Relaxed structures: Hf3TiS8

Biaxial strain was applied to Hf3TiS8 in the (001) plane. Positive strain is tensile. Indices refer to the conventional cell of the ordered crystal (P2/m). On the hexagonal axes of the simpler crystal in which Ti and Hf aren't told apart, (001) is of the type {0001}. The atoms and the rest of the lattice relaxed, so that the only stress is the imposed one.

Hf3TiS8 (P2/m), -0.75% biaxial strain in the (001) plane, relaxed in PBE+D3(BJ) (VASP):
{"group": "P2/m", "cell": {"a": 6.092, "b": 3.522, "c": 11.428, "beta": 90.04}, "sites": [["Hf", "1c", 0, 0, 0.5], ["Hf", "1e", 0.5, 0.5, 0], ["Hf", "1h", 0.5, 0.5, 0.5], ["S", "2m", 0.3228, 0, 0.1263], ["S", "2m", 0.3336, 0, 0.6305], ["S", "2n", 0.1561, 0.5, 0.8769], ["S", "2n", 0.1663, 0.5, 0.3698], ["Ti", "1a", 0, 0, 0]]}

Hf3TiS8 (P2/m), +0.75% biaxial strain in the (001) plane, relaxed in PBE+D3(BJ) (VASP):
{"group": "P2/m", "cell": {"a": 6.184, "b": 3.575, "c": 11.363, "beta": 90.03}, "sites": [["Hf", "1c", 0, 0, 0.5], ["Hf", "1e", 0.5, 0.5, 0], ["Hf", "1h", 0.5, 0.5, 0.5], ["S", "2m", 0.323, 0, 0.1248], ["S", "2m", 0.3335, 0, 0.6292], ["S", "2n", 0.1562, 0.5, 0.8781], ["S", "2n", 0.1664, 0.5, 0.3712], ["Ti", "1a", 0, 0, 0]]}

Hf3TiS8 (P2/m), +1.5% biaxial strain in the (001) plane, relaxed in PBE+D3(BJ) (VASP):
{"group": "P2/m", "cell": {"a": 6.23, "b": 3.602, "c": 11.328, "beta": 90.03}, "sites": [["Hf", "1c", 0, 0, 0.5], ["Hf", "1e", 0.5, 0.5, 0], ["Hf", "1h", 0.5, 0.5, 0.5], ["S", "2m", 0.3231, 0, 0.1241], ["S", "2m", 0.3335, 0, 0.6285], ["S", "2n", 0.1563, 0.5, 0.8788], ["S", "2n", 0.1664, 0.5, 0.3719], ["Ti", "1a", 0, 0, 0]]}

Hf3TiS8 (P2/m), +1.5% biaxial strain in the (001) plane, other dimensions held, relaxed in PBE+D3(BJ) (VASP):
{"group": "P2/m", "cell": {"a": 6.23, "b": 3.602, "c": 11.397, "beta": 90.03}, "sites": [["Hf", "1c", 0, 0, 0.5], ["Hf", "1e", 0.5, 0.5, 0], ["Hf", "1h", 0.5, 0.5, 0.5], ["S", "2m", 0.3231, 0, 0.1235], ["S", "2m", 0.3335, 0, 0.6278], ["S", "2n", 0.1563, 0.5, 0.8794], ["S", "2n", 0.1664, 0.5, 0.3725], ["Ti", "1a", 0, 0, 0]]}
